LiScPdGe (P4222)

This crystal was derived from LiScPdGe (F-43m) by rearranging the Sc and Ge atoms into a pattern of space group P4222.

We optimised the atoms and lattice with plane-wave r2SCAN in VASP, keeping the symmetry. We then ran LDA (Quantum ESPRESSO) on the result. For comparison we relaxed it with PBEsol (GPAW) and the machine-learned potential PET-OMat-S.

Computing times, on virtual CPUs of a shared Intel Xeon server
Method | k-points | One run
r2SCAN (VASP) | 6×6×6 | not given
r2SCAN (GPAW) | 6×6×6 | 13 min on 8 CPUs
PBEsol (GPAW) | 6×6×6 | 3.1 min on 8 CPUs
LDA (Quantum ESPRESSO) | 6×6×6 | not given
mBEEF (VASP) | 6×6×6 | not given
SCAN (VASP) | 6×6×6 | not given
HSE06 (VASP) | 3×3×3 | not given
PET-OMat-S | n/a | under 1 s on 1 CPU
One run is the wall time to compute the 16-atom cell from scratch, at fixed geometry with those k-points, plus any analysis of its bands, orbitals and charges, which differs between methods.

The density of states is a broadened average over interpolated bands, and can be 20% or more from the value at the Fermi level itself.

Property | Method and value
Formation energy (eV/atom) | r2SCAN gives −0.478, PBEsol gives −0.495, PET-OMat-S gives −0.495
Volume per atom (Å³) | r2SCAN gives 16.36, PBEsol gives 16.03, PET-OMat-S gives 16.64
Bulk modulus (GPa) | PET-OMat-S gives 82
Density of states within 0.4 eV of E_F (states/eV per atom) | r2SCAN gives 0.46, PBEsol gives 0.52, LDA gives 0.54

It has no band gap in r2SCAN.

At 0 K, PET-OMat-S finds no imaginary vibration at the zone centre. In r2SCAN another ordering, of space group F-43m, lies 332 meV/atom lower.

The crystal is tetragonal (P4222). Its primitive cell in extended XYZ format, in Å:
16
Lattice="0 6.4418 0 0 0 6.4418 6.3084 0 0" pbc="T T T"
Li 0 0.183 6.259
Li 3.154 0.183 3.404
Li 3.154 3.038 6.259
Li 0 3.038 3.404
Sc 4.731 4.831 4.831
Sc 1.577 4.831 1.61
Sc 1.577 1.61 1.61
Sc 4.731 4.831 1.61
Ge 1.577 1.61 4.831
Ge 4.731 1.61 1.61
Ge 4.731 1.61 4.831
Ge 1.577 4.831 4.831
Pd 3.154 3.22 3.222
Pd 0 3.22 6.441
Pd 0 0.001 3.222
Pd 3.154 0.001 6.441